Relaxed structures: RbLiCdO2

Biaxial strain was applied to RbLiCdO2 in the (001) plane. Positive strain is tensile. Indices refer to the conventional cell of the ordered crystal (C2/m). The atoms and the rest of the lattice relaxed, so that the only stress is the imposed one.

RbLiCdO2 (C2/m), +1% biaxial strain in the (001) plane, relaxed in r2SCAN:
{"group": "C2/m", "cell": {"a": 11.602, "b": 3.65, "c": 7.905, "beta": 101.21}, "sites": [["Cd", "4i", 0.0457, 0.5, 0.6845], ["Li", "4i", 0.1882, 0, 0.5484], ["O", "4i", 0.1341, 0, 0.7876], ["O", "4i", 0.1396, 0.5, 0.4435], ["Rb", "4i", 0.1671, 0, 0.1506]]}

RbLiCdO2 (C2/m), +1% biaxial strain in the (001) plane, relaxed in PBEsol:
{"group": "C2/m", "cell": {"a": 11.579, "b": 3.633, "c": 7.859, "beta": 101.58}, "sites": [["Cd", "4i", 0.0456, 0.5, 0.6853], ["Li", "4i", 0.1869, 0, 0.548], ["O", "4i", 0.1355, 0, 0.7887], ["O", "4i", 0.1396, 0.5, 0.4418], ["Rb", "4i", 0.1678, 0, 0.151]]}

RbLiCdO2 (C2/m), +2% biaxial strain in the (001) plane, relaxed in r2SCAN:
{"group": "C2/m", "cell": {"a": 11.717, "b": 3.686, "c": 7.85, "beta": 101.53}, "sites": [["Cd", "4i", 0.0458, 0.5, 0.685], ["Li", "4i", 0.1876, 0, 0.5487], ["O", "4i", 0.133, 0, 0.786], ["O", "4i", 0.1395, 0.5, 0.4428], ["Rb", "4i", 0.1681, 0, 0.1516]]}

RbLiCdO2 (C2/m), +2% biaxial strain in the (001) plane, relaxed in PBEsol:
{"group": "C2/m", "cell": {"a": 11.694, "b": 3.669, "c": 7.806, "beta": 101.93}, "sites": [["Cd", "4i", 0.0457, 0.5, 0.6857], ["Li", "4i", 0.1862, 0, 0.5481], ["O", "4i", 0.1342, 0, 0.7871], ["O", "4i", 0.1395, 0.5, 0.441], ["Rb", "4i", 0.1687, 0, 0.1519]]}

RbLiCdO2 (C2/m), +3% biaxial strain in the (001) plane, relaxed in r2SCAN:
{"group": "C2/m", "cell": {"a": 11.831, "b": 3.722, "c": 7.798, "beta": 101.85}, "sites": [["Cd", "4i", 0.0459, 0.5, 0.6855], ["Li", "4i", 0.1869, 0, 0.5489], ["O", "4i", 0.1317, 0, 0.7845], ["O", "4i", 0.1393, 0.5, 0.4421], ["Rb", "4i", 0.1689, 0, 0.1526]]}

RbLiCdO2 (C2/m), +3% biaxial strain in the (001) plane, relaxed in PBEsol:
{"group": "C2/m", "cell": {"a": 11.809, "b": 3.705, "c": 7.756, "beta": 102.28}, "sites": [["Cd", "4i", 0.0458, 0.5, 0.6862], ["Li", "4i", 0.1854, 0, 0.5481], ["O", "4i", 0.1329, 0, 0.7857], ["O", "4i", 0.1394, 0.5, 0.4404], ["Rb", "4i", 0.1696, 0, 0.1528]]}

RbLiCdO2 (C2/m), +3% biaxial strain in the (001) plane, other dimensions held, relaxed in r2SCAN:
{"group": "C2/m", "cell": {"a": 11.832, "b": 3.722, "c": 7.972, "beta": 101.21}, "sites": [["Cd", "4i", 0.0458, 0.5, 0.6823], ["Li", "4i", 0.1873, 0, 0.548], ["O", "4i", 0.1312, 0, 0.7827], ["O", "4i", 0.139, 0.5, 0.4428], ["Rb", "4i", 0.1695, 0, 0.1525]]}

RbLiCdO2 (C2/m), +3% biaxial strain in the (001) plane, other dimensions held, relaxed in PBEsol:
{"group": "C2/m", "cell": {"a": 11.809, "b": 3.705, "c": 7.924, "beta": 101.56}, "sites": [["Cd", "4i", 0.0457, 0.5, 0.6831], ["Li", "4i", 0.1858, 0, 0.5475], ["O", "4i", 0.1324, 0, 0.7838], ["O", "4i", 0.1389, 0.5, 0.441], ["Rb", "4i", 0.1702, 0, 0.1527]]}
